Relaxed structures: CdHgZnSe3

Films of CdHgZnSe3 with (010) faces were cut to different thicknesses. Each has the bulk's composition, and bare surfaces. Indices refer to the conventional cell of the ordered crystal (Cm). The in-plane lattice was held at the bulk's, and all atoms relaxed.

CdHgZnSe3 (Cm), relaxed in HSE06:
{"group": "Cm", "cell": {"a": 14.075, "b": 4.235, "c": 6.022, "beta": 115.3}, "sites": [["Cd", "2a", 0.1633, 0.5, 0.6631], ["Hg", "2a", 0.3372, 0, 0.3394], ["Se", "2a", 0.0008, 0.5, 0.7784], ["Se", "2a", 0.1584, 0, 0.3948], ["Se", "2a", 0.3404, 0.5, 0.074], ["Zn", "2a", 0.4999, 0.5, 0.0004]]}

The (010) surface of CdHgZnSe3 (Cm), 4.2 Å film, relaxed in HSE06:
12
Lattice="12.7192 -0.0033 0 -0.0025 6.0254 0 0 0 15.0949" pbc="T T F"
Se 0.006 1.573 6.303
Se 4.357 1.791 6.315
Se 8.354 1.809 6.28
Hg 2.12 2.805 7.216
Zn 6.358 2.797 7.219
Cd 10.598 2.776 7.19
Zn -0.003 5.811 7.876
Cd 4.237 5.79 7.905
Hg 8.479 5.816 7.879
Se 6.364 4.584 8.792
Se 1.993 4.823 8.815
Se 10.715 4.802 8.78

The (010) surface of CdHgZnSe3 (Cm), 4.2 Å film, relaxed in PBEsol:
12
Lattice="12.5966 0.0041 0 0.001 5.9685 0 0 0 15.0949" pbc="T T F"
Se 0.003 1.553 6.299
Se 4.327 1.776 6.304
Se 8.268 1.805 6.267
Hg 2.106 2.779 7.23
Zn 6.298 2.774 7.229
Cd 10.492 2.752 7.206
Cd 4.194 5.735 7.889
Zn 0 5.756 7.865
Hg 8.405 5.765 7.865
Se 6.302 4.539 8.796
Se 1.97 4.787 8.828
Se 10.626 4.762 8.791

The (010) surface of CdHgZnSe3 (Cm), 4.2 Å film, relaxed in r2SCAN:
12
Lattice="12.6905 0.008 0 0.0028 6.0189 0 0 0 15.0949" pbc="T T F"
Se 0.006 1.557 6.31
Se 4.36 1.799 6.309
Se 8.33 1.832 6.265
Hg 2.119 2.804 7.238
Zn 6.345 2.796 7.218
Cd 10.573 2.775 7.207
Zn 0.001 5.801 7.877
Cd 4.229 5.781 7.888
Hg 8.466 5.817 7.857
Se 6.352 4.57 8.785
Se 1.986 4.838 8.829
Se 10.706 4.812 8.786

The (010) surface of CdHgZnSe3 (Cm), 6.3 Å film, relaxed in HSE06:
18
Lattice="12.7192 -0.0033 0 -0.0025 6.0254 0 0 0 17.1898" pbc="T T F"
Se 4.39 1.579 6.307
Se 8.346 1.616 6.263
Se 12.694 1.392 6.421
Hg 2.151 2.722 6.886
Zn 6.358 2.785 6.941
Cd 10.573 2.811 6.857
Cd 4.275 0.185 8.595
Zn 12.709 0.203 8.595
Hg 8.459 0.352 8.595
Se 6.386 4.55 8.595
Se 2.027 4.762 8.595
Se 10.656 4.774 8.595
Zn 6.358 2.785 10.249
Hg 2.151 2.722 10.303
Cd 10.573 2.811 10.332
Se 12.694 1.392 10.769
Se 4.39 1.579 10.883
Se 8.346 1.616 10.926

The (010) surface of CdHgZnSe3 (Cm), 6.3 Å film, relaxed in PBEsol:
18
Lattice="12.5966 0.0041 0 0.001 5.9685 0 0 0 17.1898" pbc="T T F"
Se 4.362 1.562 6.312
Se 8.258 1.601 6.258
Se 12.569 1.367 6.432
Hg 2.133 2.69 6.94
Cd 10.465 2.77 6.914
Zn 6.301 2.751 6.989
Cd 4.24 0.213 8.595
Zn 12.582 0.227 8.595
Hg 8.374 0.383 8.595
Se 6.331 4.525 8.595
Se 2.009 4.749 8.595
Se 10.559 4.754 8.595
Zn 6.301 2.751 10.2
Hg 2.133 2.69 10.25
Cd 10.465 2.77 10.276
Se 12.569 1.367 10.758
Se 4.362 1.562 10.878
Se 8.258 1.601 10.932

The (010) surface of CdHgZnSe3 (Cm), 6.3 Å film, relaxed in r2SCAN:
18
Lattice="12.6905 0.008 0 0.0028 6.0189 0 0 0 17.1898" pbc="T T F"
Se 8.318 1.63 6.245
Se 4.4 1.58 6.307
Se 12.659 1.387 6.43
Hg 2.151 2.706 6.915
Cd 10.545 2.811 6.883
Zn 6.346 2.777 6.966
Cd 4.274 0.191 8.595
Zn 12.674 0.218 8.595
Hg 8.438 0.404 8.595
Se 6.385 4.541 8.595
Se 2.02 4.782 8.595
Se 10.638 4.792 8.595
Zn 6.346 2.777 10.224
Hg 2.151 2.706 10.274
Cd 10.545 2.811 10.307
Se 12.659 1.387 10.76
Se 4.4 1.58 10.883
Se 8.318 1.63 10.945

The (010) surface of CdHgZnSe3 (Cm), 8.4 Å film, relaxed in HSE06:
24
Lattice="12.7192 -0.0033 0 -0.0025 6.0254 0 0 0 19.2847" pbc="T T F"
Se 4.385 1.633 6.249
Se 8.336 1.672 6.224
Se 12.714 1.383 6.361
Hg 2.141 2.708 6.994
Cd 10.59 2.724 6.986
Zn 6.349 2.749 7.065
Hg 8.453 0.104 8.309
Zn 0.012 0.098 8.426
Cd 4.255 0.111 8.385
Se 6.35 4.499 8.719
Se 2.03 4.708 8.67
Se 10.689 4.704 8.665
Se 12.711 1.485 10.566
Se 4.331 1.693 10.62
Se 8.391 1.694 10.615
Zn 6.37 3.109 10.859
Cd 10.614 3.123 10.899
Hg 2.092 3.119 10.976
Zn 12.707 5.76 12.22
Cd 4.229 5.738 12.299
Hg 8.499 5.719 12.291
Se 6.353 4.397 12.924
Se 10.744 4.644 13.035
Se 1.975 4.686 13.061

The (010) surface of CdHgZnSe3 (Cm), 8.4 Å film, relaxed in PBEsol:
24
Lattice="12.5966 0.0041 0 0.001 5.9685 0 0 0 19.2847" pbc="T T F"
Se 8.249 1.66 6.235
Se 4.36 1.616 6.262
Se 12.584 1.364 6.38
Hg 2.125 2.664 7.046
Zn 6.294 2.712 7.118
Cd 10.477 2.683 7.057
Hg 8.368 0.128 8.338
Zn 0.009 0.109 8.436
Cd 4.221 0.127 8.395
Se 6.29 4.46 8.741
Se 2.011 4.683 8.682
Se 10.596 4.677 8.688
Se 12.588 1.477 10.543
Se 4.297 1.691 10.597
Se 8.309 1.701 10.603
Zn 6.307 3.095 10.848
Hg 2.07 3.111 10.947
Cd 10.52 3.113 10.889
Cd 4.18 5.665 12.228
Hg 8.423 5.65 12.239
Zn 12.593 5.698 12.167
Se 6.286 4.346 12.905
Se 10.658 4.603 13.023
Se 1.952 4.642 13.05

The (010) surface of CdHgZnSe3 (Cm), 8.4 Å film, relaxed in r2SCAN:
24
Lattice="12.6905 0.008 0 0.0028 6.0189 0 0 0 19.2847" pbc="T T F"
Se 4.39 1.644 6.245
Se 8.311 1.7 6.21
Se 12.683 1.375 6.381
Hg 2.139 2.696 7.038
Cd 10.565 2.714 7.032
Zn 6.335 2.742 7.085
Hg 8.43 0.111 8.284
Zn 0.013 0.099 8.438
Cd 4.247 0.121 8.376
Se 6.336 4.491 8.721
Se 2.026 4.722 8.691
Se 10.68 4.716 8.682
Se 12.68 1.485 10.564
Se 4.334 1.703 10.603
Se 8.37 1.717 10.593
Zn 6.36 3.112 10.847
Cd 10.593 3.135 10.909
Hg 2.087 3.117 11.001
Hg 8.486 5.71 12.247
Zn 12.682 5.756 12.199
Cd 4.221 5.719 12.253
Se 6.339 4.38 12.904
Se 10.737 4.658 13.04
Se 1.967 4.706 13.075

The (010) surface of CdHgZnSe3 (Cm), 10.5 Å film, relaxed in HSE06:
30
Lattice="12.7192 -0.0033 0 -0.0025 6.0254 0 0 0 21.3796" pbc="T T F"
Se 8.335 1.609 6.215
Se 4.396 1.565 6.259
Se 12.703 1.334 6.414
Hg 2.151 2.651 6.923
Cd 10.576 2.71 6.914
Zn 6.357 2.722 7.007
Hg 8.442 0.158 8.406
Cd 4.275 0.112 8.468
Zn 12.717 0.115 8.542
Se 6.361 4.48 8.647
Se 2.03 4.711 8.557
Se 10.678 4.708 8.571
Se 12.703 1.435 10.69
Se 4.351 1.629 10.69
Se 8.383 1.633 10.69
Hg 2.106 3.1 10.69
Zn 6.371 3.072 10.69
Cd 10.601 3.109 10.69
Se 6.361 4.48 12.733
Zn 12.717 0.115 12.838
Se 2.03 4.711 12.823
Se 10.678 4.708 12.809
Cd 4.275 0.112 12.912
Hg 8.442 0.158 12.973
Zn 6.357 2.722 14.373
Hg 2.151 2.651 14.457
Cd 10.576 2.71 14.465
Se 12.703 1.334 14.965
Se 4.396 1.565 15.121
Se 8.335 1.609 15.164

The (010) surface of CdHgZnSe3 (Cm), 10.5 Å film, relaxed in PBEsol:
30
Lattice="12.5966 0.0041 0 0.001 5.9685 0 0 0 21.3796" pbc="T T F"
Se 8.249 1.599 6.23
Se 4.366 1.548 6.284
Se 12.578 1.31 6.452
Hg 2.134 2.617 6.999
Cd 10.466 2.666 6.998
Zn 6.301 2.682 7.07
Hg 8.355 0.175 8.425
Cd 4.239 0.127 8.485
Zn 12.593 0.13 8.568
Se 2.011 4.689 8.585
Se 10.582 4.682 8.599
Se 6.3 4.442 8.672
Se 12.578 1.422 10.69
Se 4.324 1.618 10.69
Se 8.297 1.632 10.69
Hg 2.09 3.067 10.69
Zn 6.311 3.055 10.69
Cd 10.502 3.088 10.69
Se 6.3 4.442 12.707
Zn 12.593 0.13 12.812
Se 2.011 4.689 12.794
Se 10.582 4.682 12.781
Cd 4.239 0.127 12.894
Hg 8.355 0.175 12.955
Zn 6.301 2.682 14.309
Hg 2.134 2.617 14.381
Cd 10.466 2.666 14.382
Se 12.578 1.31 14.927
Se 4.366 1.548 15.095
Se 8.249 1.599 15.15

The (010) surface of CdHgZnSe3 (Cm), 10.5 Å film, relaxed in r2SCAN:
30
Lattice="12.6905 0.008 0 0.0028 6.0189 0 0 0 21.3796" pbc="T T F"
Se 8.308 1.629 6.205
Se 4.406 1.568 6.265
Se 12.671 1.329 6.436
Hg 2.153 2.634 6.964
Zn 6.346 2.712 7.036
Cd 10.547 2.703 6.955
Hg 8.415 0.178 8.4
Cd 4.271 0.12 8.474
Zn 12.686 0.129 8.554
Se 2.024 4.728 8.565
Se 10.666 4.723 8.58
Se 6.35 4.467 8.657
Se 12.67 1.434 10.69
Se 4.359 1.635 10.69
Se 8.359 1.649 10.69
Hg 2.102 3.096 10.69
Zn 6.361 3.075 10.69
Cd 10.58 3.119 10.69
Se 6.35 4.467 12.723
Zn 12.686 0.129 12.825
Se 2.024 4.728 12.815
Se 10.666 4.723 12.799
Cd 4.271 0.12 12.906
Hg 8.415 0.178 12.98
Zn 6.346 2.712 14.343
Hg 2.153 2.634 14.415
Cd 10.547 2.703 14.424
Se 12.671 1.329 14.943
Se 4.406 1.568 15.115
Se 8.308 1.629 15.175
